Computed properties of Zr2CuZnSi4 (P-4m2)

This crystal was modelled from Hf2CuZnSi4 (P-4m2; itself made from ZrCuSi2 by substitution) by replacing Hf by Zr.

We optimised the atoms and lattice with plane-wave PBEsol in Quantum ESPRESSO, keeping the symmetry. For comparison we relaxed it with the machine-learned potential PET-OMAD-S.

Computing times, on virtual CPUs of a shared server
Method | k-points | One run
PBEsol (Quantum ESPRESSO) | 11×11×5 | 86 s on 8 CPUs
rSCAN (VASP) | 11×11×5 | not given
PET-OMAD-S | n/a | under 1 s on 1 CPU
One run is the wall time to compute the 8-atom cell from scratch, at fixed geometry with those k-points, plus any analysis of its bands, orbitals and charges, which differs between methods.

The density of states is a broadened average over interpolated bands, and can be 20% or more from the value at the Fermi level itself.

data_Zr2CuZnSi4
_symmetry_space_group_name_H-M 'P-4m2'
_symmetry_Int_Tables_number 115
_cell_length_a 3.681
_cell_length_b 3.681
_cell_length_c 9.016
_cell_angle_alpha 90
_cell_angle_beta 90
_cell_angle_gamma 90
loop_
_atom_site_label
_atom_site_fract_x
_atom_site_fract_y
_atom_site_fract_z
Si1 0 0.5 0.1843
Si2 0.5 0.5 0.5
Si3 0 0 0.5
Cu1 0.5 0.5 0
Zn1 0 0 0
Zr1 0.5 0 0.2664

Property | Method and value
Formation energy (eV/atom) | PBEsol gives −0.604, PET-OMAD-S gives −0.596
Volume per atom (Å³) | PBEsol gives 15.28, PET-OMAD-S gives 15.34
Bulk modulus (GPa) | PET-OMAD-S gives 124
Density of states at E_F (states/eV per atom) | PBEsol gives 0.15

It has no band gap in PBEsol, and the states at the Fermi level are mainly Zr d and Si p.

At 0 K, PET-OMAD-S finds no imaginary vibration in a supercell of 32 atoms.